Relaxed structures: CsAuSe

In CsAuSe, every Cs atom was replaced by K or Rb. Each began in the structure of CsAuSe, and the atoms and the lattice relaxed within its symmetry.

CsAuSe (Cmcm), relaxed in r2SCAN (VASP):
{"group": "Cmcm", "cell": {"a": 7.244, "b": 8.704, "c": 7.02}, "sites": [["Au", "4a", 0, 0, 0], ["Cs", "4c", 0, 0.369, 0.75], ["Se", "4c", 0, 0.194, 0.25]]}

CsAuSe (Cmcm), relaxed in LDA (GPAW):
{"group": "Cmcm", "cell": {"a": 6.964, "b": 8.504, "c": 6.658}, "sites": [["Au", "4a", 0, 0, 0], ["Cs", "4c", 0, 0.3709, 0.75], ["Se", "4c", 0, 0.206, 0.25]]}

CsAuSe (Cmcm), relaxed in MS2 (GPAW):
{"group": "Cmcm", "cell": {"a": 7.239, "b": 8.855, "c": 6.879}, "sites": [["Au", "4a", 0, 0, 0], ["Cs", "4c", 0, 0.3666, 0.75], ["Se", "4c", 0, 0.1953, 0.25]]}

CsAuSe (Cmcm), relaxed in vdW-DF-C09 (SIESTA):
{"group": "Cmcm", "cell": {"a": 6.827, "b": 8.665, "c": 6.522}, "sites": [["Au", "4a", 0, 0, 0], ["Cs", "4c", 0, 0.3721, 0.75], ["Se", "4c", 0, 0.2157, 0.25]]}

KAuSe (Cmcm), relaxed in LDA (GPAW):
{"group": "Cmcm", "cell": {"a": 6.272, "b": 8.009, "c": 6.415}, "sites": [["Au", "4a", 0, 0, 0], ["K", "4c", 0, 0.3626, 0.75], ["Se", "4c", 0, 0.2265, 0.25]]}

KAuSe (Cmcm), relaxed in MS2 (GPAW):
{"group": "Cmcm", "cell": {"a": 6.51, "b": 8.31, "c": 6.584}, "sites": [["Au", "4a", 0, 0, 0], ["K", "4c", 0, 0.3617, 0.75], ["Se", "4c", 0, 0.217, 0.25]]}

KAuSe (Cmcm), relaxed in vdW-DF-C09 (SIESTA) (doubtful: it relaxed to a cell whose proportions differ from the given one's by over 8%):
{"group": "Cmcm", "cell": {"a": 6.241, "b": 8.216, "c": 6.297}, "sites": [["Au", "4a", 0, 0, 0], ["K", "4c", 0, 0.3635, 0.75], ["Se", "4c", 0, 0.2345, 0.25]]}

RbAuSe (Cmcm), relaxed in r2SCAN (VASP):
{"group": "Cmcm", "cell": {"a": 6.842, "b": 8.389, "c": 6.896}, "sites": [["Au", "4a", 0, 0, 0], ["Rb", "4c", 0, 0.3664, 0.75], ["Se", "4c", 0, 0.205, 0.25]]}

RbAuSe (Cmcm), relaxed in LDA (GPAW):
{"group": "Cmcm", "cell": {"a": 6.59, "b": 8.241, "c": 6.533}, "sites": [["Au", "4a", 0, 0, 0], ["Rb", "4c", 0, 0.3669, 0.75], ["Se", "4c", 0, 0.2164, 0.25]]}

RbAuSe (Cmcm), relaxed in MS2 (GPAW):
{"group": "Cmcm", "cell": {"a": 6.845, "b": 8.563, "c": 6.728}, "sites": [["Au", "4a", 0, 0, 0], ["Rb", "4c", 0, 0.3649, 0.75], ["Se", "4c", 0, 0.2064, 0.25]]}

RbAuSe (Cmcm), relaxed in vdW-DF-C09 (SIESTA) (doubtful: it relaxed to a cell whose proportions differ from the given one's by over 8%):
{"group": "Cmcm", "cell": {"a": 6.523, "b": 8.444, "c": 6.399}, "sites": [["Au", "4a", 0, 0, 0], ["Rb", "4c", 0, 0.3686, 0.75], ["Se", "4c", 0, 0.2249, 0.25]]}

RbAuSe (Cmcm), held on the lattice of CsAuSe, relaxed in r2SCAN (VASP):
{"group": "Cmcm", "cell": {"a": 7.244, "b": 8.703, "c": 7.022}, "sites": [["Au", "4a", 0, 0, 0], ["Rb", "4c", 0, 0.3541, 0.75], ["Se", "4c", 0, 0.1945, 0.25]]}

RbAuSe (Cmcm), held on the lattice of CsAuSe, relaxed in PBEsol (VASP):
{"group": "Cmcm", "cell": {"a": 7.138, "b": 8.61, "c": 6.906}, "sites": [["Au", "4a", 0, 0, 0], ["Rb", "4c", 0, 0.3535, 0.75], ["Se", "4c", 0, 0.1976, 0.25]]}

RbAuSe (Cmcm), held on the lattice of CsAuSe, relaxed in LDA (GPAW):
{"group": "Cmcm", "cell": {"a": 6.963, "b": 8.504, "c": 6.658}, "sites": [["Au", "4a", 0, 0, 0], ["Rb", "4c", 0, 0.3565, 0.75], ["Se", "4c", 0, 0.2065, 0.25]]}

RbAuSe (Cmcm), held on the lattice of CsAuSe, relaxed in MS2 (GPAW):
{"group": "Cmcm", "cell": {"a": 7.239, "b": 8.858, "c": 6.877}, "sites": [["Au", "4a", 0, 0, 0], ["Rb", "4c", 0, 0.3512, 0.75], ["Se", "4c", 0, 0.1956, 0.25]]}

RbAuSe (Cmcm), held on the lattice of CsAuSe, relaxed in vdW-DF-C09 (SIESTA):
{"group": "Cmcm", "cell": {"a": 6.827, "b": 8.666, "c": 6.525}, "sites": [["Au", "4a", 0, 0, 0], ["Rb", "4c", 0, 0.3613, 0.75], ["Se", "4c", 0, 0.2166, 0.25]]}
